Fe5Pt3Ni2 (P4/mmm)

The starting structure is that of FePt (P4/mmm), with 2/5 of the Pt replaced by Ni in one ordered arrangement.

How was it computed?
We optimised the atoms and lattice with plane-wave PBEsol in VASP, keeping the symmetry. For comparison we relaxed it with the machine-learned potential SevenNet-0.

Computing times, on virtual CPUs of a shared server
Method | k-points | One run
PBEsol (VASP) | 12×12×2 | 3.2 min on 8 CPUs
SevenNet-0 | n/a | under 1 s on 1 CPU
One run is the wall time to compute the 10-atom cell from scratch, at fixed geometry with those k-points, plus any analysis of its bands, orbitals and charges, which differs between methods.

The density of states is a broadened average over interpolated bands, and can be 20% or more from the value at the Fermi level itself. The spins were started parallel, and another order may lie lower.

Where are the atoms?
Tetragonal, P4/mmm (No. 123), with a = 2.631 Å, c = 17.952 Å
Fe 1a (0, 0, 0), 2g (0, 0, 0.1835), 2g (0, 0, 0.3944)
Ni 2h (1/2, 1/2, 0.0912)
Pt 2h (1/2, 1/2, 0.2888), 1d (1/2, 1/2, 1/2)

What does the calculation predict?
Property | PBEsol | SevenNet-0
Formation energy (eV/atom) | −0.109 | −0.130
Spin moment per atom (μB) | 1.60 | n/a
Volume per atom (Å³) | 12.43 | 12.87
Bulk modulus (GPa) | n/a | 193
Density of states at E_F (states/eV per atom) | 0.74 | n/a

It has no band gap in PBEsol.

What is known of its stability?
At 0 K, SevenNet-0 finds no imaginary vibration at the zone centre.